ZrIBr2 (Ama2)

The starting structure is a calculated one from the Open Quantum Materials Database.

Method
Our DFT code relaxed the cell in r2SCAN+D3(BJ), with our DFT code's soft PAW datasets, plane waves to 500 eV, Gaussian smearing of 0.1 eV. That geometry also served for OFR2 (VASP). A copy was also relaxed with rVV10 (our DFT code) and the hybrid HSE06+D3(BJ) (our DFT code).

Computing times, on virtual CPUs of a shared AMD EPYC server
Method | k-points | One run
r2SCAN+D3(BJ) (our DFT code) | 6×7×7 | 2.1 min on 1 CPU
rVV10 (our DFT code) | 6×7×7 | 75 s on 1 CPU
OFR2 (VASP) | 6×7×7 | not given
r2SCAN+rVV10 (VASP) | 6×7×7 | not given
HSE06+D3(BJ) (our DFT code) | 5×6×6 | 98 s on 6 CPUs
sX-LDA (VASP) | 4×4×4 | not given
One run is the wall time to compute the 8-atom cell from scratch, at fixed geometry with those k-points, plus any analysis of its bands, orbitals and charges, which differs between methods.

The formation energy's elemental references include the Br2 molecule and the I2 molecule. HSE06+D3(BJ) (our DFT code): In tests on layered crystals, this functional made a layer's own lattice about 1% too small, and put the layers about 3% too close. OFR2 is an orbital-free form of r2SCAN, made for metals, which takes the density's Laplacian in place of the kinetic energy density. The density of states is a broadened average over interpolated bands, and can be 20% or more from the value at the Fermi level itself.

Structure
The crystal is orthorhombic (Ama2). Its primitive cell in POSCAR format:
ZrIBr2
1.0
6.3023 0 0
0 3.4244 6.2577
0 -3.4244 6.2577
Br Zr I
4 2 2
Direct
0.75 0.3133 0.9925
0.25 0.9925 0.3133
0.75 0.6906 0.3285
0.25 0.3285 0.6906
0 0.9997 0.9997
0.5 0.9997 0.9997
0.75 0.0198 0.6491
0.25 0.6491 0.0198

Properties
Formation energy (eV/atom): r2SCAN+D3(BJ) gives −1.659, rVV10 gives −1.546, HSE06+D3(BJ) gives −1.649
Volume per atom (Å³): r2SCAN+D3(BJ) gives 33.76, rVV10 gives 33.22, HSE06+D3(BJ) gives 31.59
Bulk modulus (GPa): rVV10 gives 18
Density of states within 0.4 eV of E_F (states/eV per atom): r2SCAN+D3(BJ) gives 0.55, rVV10 gives 0.65, OFR2 gives 0.65
Shear modulus (GPa): rVV10 gives 11

It has no band gap in r2SCAN+D3(BJ), and the states at the Fermi level are mainly Zr d.

Stability
At 0 K, r2SCAN+D3(BJ) finds it unstable, with imaginary vibration at the zone centre (down to 225i cm⁻¹), though rVV10 finds no imaginary vibration at the zone centre.